Crystal record: BeCu2I4 (I-42m)

The starting structure is a calculated one, made by putting other elements into a structure from the Materials Project or the Crystallography Open Database and relaxing it with the learned potential PET-OMat.

Our DFT code relaxed the cell in r2SCAN, with our DFT code's soft PAW datasets, plane waves to 500 eV, Gaussian smearing of 0.02 eV. That geometry also served for the hybrid HSE06 (our DFT code). A copy was also relaxed with PBEsol (our DFT code) and the machine-learned potential MACE-MPA-0.

Computing times, on virtual CPUs of a shared AMD EPYC server
Method | k-points | One run
r2SCAN (our DFT code) | 6×6×6 | 78 s on 1 CPU
PBEsol (our DFT code) | 6×6×6 | 48 s on 1 CPU
TM (VASP) | 6×6×6 | not given
SCAN (GPAW) | 6×6×6 | not given
HSE06 (our DFT code) | 3×3×3 | 72 s on 1 CPU
r2SCANh (our DFT code) | 3×3×3 | 94 s on 1 CPU
MACE-MPA-0 | n/a | under 1 s on 1 CPU
One run is the wall time to compute the 7-atom cell from scratch, at fixed geometry with those k-points, plus any analysis of its bands, orbitals and charges, which differs between methods.

Spin-orbit coupling is left out of the properties listed below, though the crystal holds I. The formation energy's elemental references include the I2 molecule.

Property | r2SCAN | HSE06 | PBEsol | MACE-MPA-0
Band gap (eV) | 2.74 | 3.72 | 2.28 | n/a
Formation energy (eV/atom) | −0.529 | n/a | −0.487 | −0.468
Volume per atom (Å³) | 29.68 | n/a | 28.24 | 30.65
Mean static permittivity | 6.2 | n/a | 6.6 | n/a
Bulk modulus (GPa) | n/a | n/a | 28 | 22
Harmonic-mean electron mass (m_e) | 0.256 | n/a | 0.231 | n/a
Harmonic-mean hole mass (m_e) | 0.74 | n/a | 0.58 | n/a
Long-wavelength refractive index | 2.19 | n/a | 2.34 | n/a
Shear modulus (GPa) | n/a | n/a | 15 | 12

In r2SCAN the gap is direct; the valence edge is mainly Cu d and I p; the conduction edge is mainly Cu s and I s.

At 0 K, r2SCAN finds no imaginary vibration at the zone centre.

The crystal is tetragonal, I-42m (No. 121), with a = 6.057 Å, c = 11.326 Å. Its sites are Be 2a (0, 0, 0); Cu 4d (0, 1/2, 1/4); I 8i (0.264, 0.264, 0.3813). Be has 4 I at 2.43 Å; Cu has 4 I at 2.61 Å.